Relaxed structures: SrMgPd2Zn

In SrMgPd2Zn, every Zn atom was replaced by Cd or Hg. Each began in the structure of SrMgPd2Zn, and the atoms and the lattice relaxed within its symmetry.

SrMgPd2Zn (I-4m2), relaxed in PBEsol (our DFT code):
{"group": "I-4m2", "cell": {"a": 4.194, "c": 11.536}, "sites": [["Mg", "2c", 0, 0.5, 0.25], ["Pd", "4e", 0, 0, 0.3844], ["Sr", "2a", 0, 0, 0], ["Zn", "2d", 0, 0.5, 0.75]]}

SrMgPd2Zn (I-4m2), relaxed in LDA (VASP):
{"group": "I-4m2", "cell": {"a": 4.139, "c": 11.432}, "sites": [["Mg", "2c", 0, 0.5, 0.25], ["Pd", "4e", 0, 0, 0.3845], ["Sr", "2a", 0, 0, 0], ["Zn", "2d", 0, 0.5, 0.75]]}

SrMgPd2Zn (I-4m2), relaxed in r2SCAN+SOC (our DFT code):
{"group": "I-4m2", "cell": {"a": 4.238, "c": 11.553}, "sites": [["Mg", "2c", 0, 0.5, 0.25], ["Pd", "4e", 0, 0, 0.383], ["Sr", "2a", 0, 0, 0], ["Zn", "2d", 0, 0.5, 0.75]]}

SrMgPd2Zn (I-4m2), relaxed in TM (VASP):
{"group": "I-4m2", "cell": {"a": 4.223, "c": 11.45}, "sites": [["Mg", "2c", 0, 0.5, 0.25], ["Pd", "4e", 0, 0, 0.3833], ["Sr", "2a", 0, 0, 0], ["Zn", "2d", 0, 0.5, 0.75]]}

SrMgPd2Zn (I-4m2), relaxed in HSE06 (our DFT code):
{"group": "I-4m2", "cell": {"a": 4.265, "c": 11.658}, "sites": [["Mg", "2c", 0, 0.5, 0.25], ["Pd", "4e", 0, 0, 0.3823], ["Sr", "2a", 0, 0, 0], ["Zn", "2d", 0, 0.5, 0.75]]}

SrMgPd2Cd (I-4m2), relaxed in PBEsol (our DFT code):
{"group": "I-4m2", "cell": {"a": 4.261, "c": 11.999}, "sites": [["Cd", "2d", 0, 0.5, 0.75], ["Mg", "2c", 0, 0.5, 0.25], ["Pd", "4e", 0, 0, 0.3905], ["Sr", "2a", 0, 0, 0]]}

SrMgPd2Cd (I-4m2), relaxed in LDA (VASP):
{"group": "I-4m2", "cell": {"a": 4.201, "c": 11.917}, "sites": [["Cd", "2d", 0, 0.5, 0.75], ["Mg", "2c", 0, 0.5, 0.25], ["Pd", "4e", 0, 0, 0.391], ["Sr", "2a", 0, 0, 0]]}

SrMgPd2Cd (I-4m2), relaxed in r2SCAN+SOC (our DFT code):
{"group": "I-4m2", "cell": {"a": 4.31, "c": 12.021}, "sites": [["Cd", "2d", 0, 0.5, 0.75], ["Mg", "2c", 0, 0.5, 0.25], ["Pd", "4e", 0, 0, 0.3895], ["Sr", "2a", 0, 0, 0]]}

SrMgPd2Cd (I-4m2), relaxed in TM (VASP):
{"group": "I-4m2", "cell": {"a": 4.274, "c": 12.039}, "sites": [["Cd", "2d", 0, 0.5, 0.75], ["Mg", "2c", 0, 0.5, 0.25], ["Pd", "4e", 0, 0, 0.3905], ["Sr", "2a", 0, 0, 0]]}

SrMgPd2Cd (I-4m2), relaxed in HSE06 (our DFT code):
{"group": "I-4m2", "cell": {"a": 4.327, "c": 12.147}, "sites": [["Cd", "2d", 0, 0.5, 0.75], ["Mg", "2c", 0, 0.5, 0.25], ["Pd", "4e", 0, 0, 0.3888], ["Sr", "2a", 0, 0, 0]]}

SrMgPd2Hg (I-4m2), relaxed in PBEsol (our DFT code):
{"group": "I-4m2", "cell": {"a": 4.236, "c": 12.14}, "sites": [["Hg", "2d", 0, 0.5, 0.75], ["Mg", "2c", 0, 0.5, 0.25], ["Pd", "4e", 0, 0, 0.3922], ["Sr", "2a", 0, 0, 0]]}

SrMgPd2Hg (I-4m2), relaxed in LDA (VASP):
{"group": "I-4m2", "cell": {"a": 4.174, "c": 12.1}, "sites": [["Hg", "2d", 0, 0.5, 0.75], ["Mg", "2c", 0, 0.5, 0.25], ["Pd", "4e", 0, 0, 0.3931], ["Sr", "2a", 0, 0, 0]]}

SrMgPd2Hg (I-4m2), relaxed in r2SCAN+SOC (our DFT code):
{"group": "I-4m2", "cell": {"a": 4.27, "c": 12.181}, "sites": [["Hg", "2d", 0, 0.5, 0.75], ["Mg", "2c", 0, 0.5, 0.25], ["Pd", "4e", 0, 0, 0.3915], ["Sr", "2a", 0, 0, 0]]}

SrMgPd2Hg (I-4m2), relaxed in TM (VASP):
{"group": "I-4m2", "cell": {"a": 4.252, "c": 12.181}, "sites": [["Hg", "2d", 0, 0.5, 0.75], ["Mg", "2c", 0, 0.5, 0.25], ["Pd", "4e", 0, 0, 0.3922], ["Sr", "2a", 0, 0, 0]]}

SrMgPd2Hg (I-4m2), relaxed in HSE06 (our DFT code):
{"group": "I-4m2", "cell": {"a": 4.286, "c": 12.324}, "sites": [["Hg", "2d", 0, 0.5, 0.75], ["Mg", "2c", 0, 0.5, 0.25], ["Pd", "4e", 0, 0, 0.3908], ["Sr", "2a", 0, 0, 0]]}

SrMgPd2Hg (I-4m2), held on the lattice of SrMgPd2Zn, relaxed in r2SCAN (our DFT code):
{"group": "I-4m2", "cell": {"a": 4.238, "c": 11.554}, "sites": [["Hg", "2d", 0, 0.5, 0.75], ["Mg", "2c", 0, 0.5, 0.25], ["Pd", "4e", 0, 0, 0.3901], ["Sr", "2a", 0, 0, 0]]}

SrMgPd2Hg (I-4m2), held on the lattice of SrMgPd2Zn, relaxed in PBEsol (our DFT code):
{"group": "I-4m2", "cell": {"a": 4.194, "c": 11.536}, "sites": [["Hg", "2d", 0, 0.5, 0.75], ["Mg", "2c", 0, 0.5, 0.25], ["Pd", "4e", 0, 0, 0.3908], ["Sr", "2a", 0, 0, 0]]}

SrMgPd2Hg (I-4m2), held on the lattice of SrMgPd2Zn, relaxed in LDA (VASP):
{"group": "I-4m2", "cell": {"a": 4.139, "c": 11.432}, "sites": [["Hg", "2d", 0, 0.5, 0.75], ["Mg", "2c", 0, 0.5, 0.25], ["Pd", "4e", 0, 0, 0.3914], ["Sr", "2a", 0, 0, 0]]}

SrMgPd2Hg (I-4m2), held on the lattice of SrMgPd2Zn, relaxed in r2SCAN+SOC (our DFT code):
{"group": "I-4m2", "cell": {"a": 4.238, "c": 11.553}, "sites": [["Hg", "2d", 0, 0.5, 0.75], ["Mg", "2c", 0, 0.5, 0.25], ["Pd", "4e", 0, 0, 0.3899], ["Sr", "2a", 0, 0, 0]]}

SrMgPd2Hg (I-4m2), held on the lattice of SrMgPd2Zn, relaxed in TM (VASP):
{"group": "I-4m2", "cell": {"a": 4.223, "c": 11.45}, "sites": [["Hg", "2d", 0, 0.5, 0.75], ["Mg", "2c", 0, 0.5, 0.25], ["Pd", "4e", 0, 0, 0.3902], ["Sr", "2a", 0, 0, 0]]}

SrMgPd2Hg (I-4m2), held on the lattice of SrMgPd2Zn, relaxed in HSE06 (our DFT code):
{"group": "I-4m2", "cell": {"a": 4.265, "c": 11.658}, "sites": [["Hg", "2d", 0, 0.5, 0.75], ["Mg", "2c", 0, 0.5, 0.25], ["Pd", "4e", 0, 0, 0.3892], ["Sr", "2a", 0, 0, 0]]}
